Relaxed structures: KRb2Pb2Cl8

In KRb2Pb2Cl8, a fraction x of the Pb atoms was replaced by Sn. Every composition used one cell of 13 atoms with 2 of these sites, and the atoms and the lattice relaxed.

KRb2SnPbCl8 (P-1), relaxed in PBEsol (VASP):
{"group": "P-1", "cell": {"a": 8.421, "b": 8.912, "c": 9.195, "alpha": 63.4, "beta": 63.12, "gamma": 63.05}, "sites": [["Cl", "2i", 0.1944, 0.2935, 0.8078], ["Cl", "2i", 0.2238, 0.6961, 0.8141], ["Cl", "2i", 0.2273, 0.3038, 0.1941], ["Cl", "2i", 0.2699, 0.7301, 0.2003], ["K", "1a", 0, 0, 0], ["Pb", "1e", 0.5, 0.5, 0], ["Rb", "1d", 0.5, 0, 0], ["Rb", "1g", 0, 0.5, 0.5], ["Sn", "1c", 0, 0.5, 0]]}

KRb2Sn2Cl8 (P-1), relaxed in PBEsol (VASP):
{"group": "P-1", "cell": {"a": 8.383, "b": 8.891, "c": 9.196, "alpha": 63.63, "beta": 62.92, "gamma": 62.91}, "sites": [["Cl", "2i", 0.1957, 0.2922, 0.8069], ["Cl", "2i", 0.2283, 0.693, 0.8157], ["Cl", "2i", 0.2295, 0.3059, 0.1921], ["Cl", "2i", 0.2732, 0.7264, 0.1974], ["K", "1a", 0, 0, 0], ["Rb", "1d", 0.5, 0, 0], ["Rb", "1g", 0, 0.5, 0.5], ["Sn", "1c", 0, 0.5, 0], ["Sn", "1e", 0.5, 0.5, 0]]}
